Sc4AlInN6 (Pmmn)

Sc4AlInN6 was built from Sc2InN3 (Immm; itself made from ScN by substitution) by making a 2 + 2 superlattice of In and Al (100) planes ({110} on the underlying cubic axes).

How was it computed?
We optimised the atoms and lattice with plane-wave PBE in VASP, keeping the symmetry. For comparison we relaxed it with the machine-learned potential PET-OMAD-S.

Computing times, on virtual CPUs of a shared server
Method | k-points | One run
PBE (VASP) | 5×4×3 | 3.5 min on 4 CPUs
PET-OMAD-S | n/a | under 1 s on 1 CPU
One run is the wall time to compute the 24-atom cell from scratch, at fixed geometry with those k-points, plus any analysis of its bands, orbitals and charges, which differs between methods.

Where are the atoms?
The crystal is orthorhombic, Pmmn (No. 59, origin choice 1), with a = 4.531 Å, b = 9.438 Å, c = 6.371 Å. Its sites are N 4e (0, 0.162, 0.392), 4e (0, 0.167, 0.859), 2b (0, 1/2, 0.371), 2b (1/2, 0, 0.119); Sc 4e (0, 0.334, 0.622), 4e (0, 0.335, 0.129); Al 2a (0, 0, 0.622); In 2a (0, 0, 0.124). Sc has 6 N at 2.18 to 2.34 Å; Al has 6 N at 2.11 to 2.27 Å; In has 6 N at 2.27 to 2.31 Å.

What does the calculation predict?
Property | Method and value
Band gap (eV) | PBE gives 0.94
Formation energy (eV/atom) | PBE gives −1.331, PET-OMAD-S gives −1.512
Volume per atom (Å³) | PBE gives 11.35, PET-OMAD-S gives 10.97
Harmonic-mean electron mass (m_e) | PBE gives 0.386
Harmonic-mean hole mass (m_e) | PBE gives 0.48

In PBE the gap is direct in this ordered cell; the valence edge is mainly N p; the conduction edge is mainly Sc d.

What is known of its stability?
At 0 K, PET-OMAD-S finds it unstable, with imaginary vibration at the zone centre (down to 74i cm⁻¹).